Rb2Fe2O3 (Pnma)

The starting structure is Materials Project mp-755676.

Method
VASP relaxed the atoms and the lattice in PBE+U, with PBE PAW potentials (O, Fe_pv, Rb_sv), a 520 eV cutoff, Gaussian smearing of 0.05 eV, U = 5.3 eV on Fe d and 2×4×3 k-points along the computed cell's own vectors. r2SCAN was run once at that geometry, with no U, from the same starting spins. The spins are collinear and spin–orbit coupling is left out, so no moment has an orbital part. An atom's moment is the part within a sphere round it, so the atoms' moments needn't add up to the cell's. In a test, such moments on V to Ni lay typically 0.2 to 0.4 μB from measured ordered moments. In a test, a search of spin orders like the one below ended with antiparallel spins for three in four known antiferromagnets, and with parallel ones for seven in eight ferromagnets.

Computing times, on virtual CPUs of a shared Intel Xeon server
Method | k-points | Work | Runs | Total CPU time
PBE+U (VASP) | 2×4×3 | 1 cell of 28 atoms, relaxed | 6 | 8.3 h
r2SCAN (VASP) | 2×4×3 | 1 cell of 28 atoms, fixed geometry | 1 | 2 h
A total includes any relaxation, mostly from another method's geometry, and further runs for band edges, spin states, other properties or references, whose cells and meshes can differ.

The PBE+U formation energy is against the pure elements, each relaxed by the same method but with no U on Fe. It includes the fitted corrections of Wang et al. (2021) that the Materials Project uses: −0.687 eV for each O and −2.256 eV for each Fe. In a test on known compounds, such values lay typically 0.05 eV per atom from measured enthalpies, and over 0.18 in one case of ten. It doesn't show whether the crystal is stable against other compounds.

Results
Property | Method and value
Net spin moment of the 28-atom cell | PBE+U gives 0.00 μB, r2SCAN gives 0.00 μB
Formation energy | PBE+U gives −1.539 eV/atom
Volume | PBE+U gives 22.12 Å³ per atom

In PBE+U the state given has antiparallel spins that cancel, and a gap at the computed k-points. Its spins started with sizes of 5 μB on Fe. The crystal was first relaxed from a start with parallel spins, and two other patterns of signs were then tried at that geometry. The lower lay 95 meV per atom of Fe below the first state, so it was relaxed in its turn and is the one given. The first had parallel spins, with a net moment of 32.00 μB for this cell. An order that wasn't tried may lie lower. The relaxation kept the symmetry of the atoms and their starting spins. Any distortions of under 0.02 Å were then averaged out.

Structure
The crystal is orthorhombic (Pnma). Its 28-atom cell in fractional coordinates:
a, b, c = 12.055, 6.279, 8.183 Å; α, β, γ = 90°, 90°, 90°
O 0.1251 0.25 0.5129
O 0.1464 0.9987 0.1532
O 0.1464 0.5013 0.1532
O 0.3536 0.0013 0.6532
O 0.3536 0.4987 0.6532
O 0.3749 0.75 0.0129
O 0.6251 0.25 0.9871
O 0.6464 0.9987 0.3468
O 0.6464 0.5013 0.3468
O 0.8536 0.4987 0.8468
O 0.8536 0.0013 0.8468
O 0.8749 0.75 0.4871
Fe 0.1461 0.25 0.2809
Fe 0.2262 0.75 0.0952
Fe 0.2738 0.25 0.5952
Fe 0.3539 0.75 0.7809
Fe 0.6461 0.25 0.2191
Fe 0.7262 0.75 0.4048
Fe 0.7738 0.25 0.9048
Fe 0.8539 0.75 0.7191
Rb 0.0592 0.25 0.8768
Rb 0.1205 0.75 0.5007
Rb 0.3795 0.25 0.0007
Rb 0.4408 0.75 0.3768
Rb 0.5592 0.25 0.6232
Rb 0.6205 0.75 0.9993
Rb 0.8795 0.25 0.4993
Rb 0.9408 0.75 0.1232

Spin moments in μB, in the same order of atoms:
PBE+U: 0.00 0.00 0.00 0.00 0.00 0.00 0.00 0.00 0.00 0.00 0.00 0.00 3.64 −3.64 −3.64 3.64 3.64 −3.64 −3.64 3.64 0.00 0.00 0.00 0.00 0.00 0.00 0.00 0.00
r2SCAN: 0.00 0.00 0.00 0.00 0.00 0.00 0.00 0.00 0.00 0.00 0.00 0.00 3.46 −3.46 −3.46 3.46 3.46 −3.46 −3.46 3.46 0.00 0.00 0.00 0.00 0.00 0.00 0.00 0.00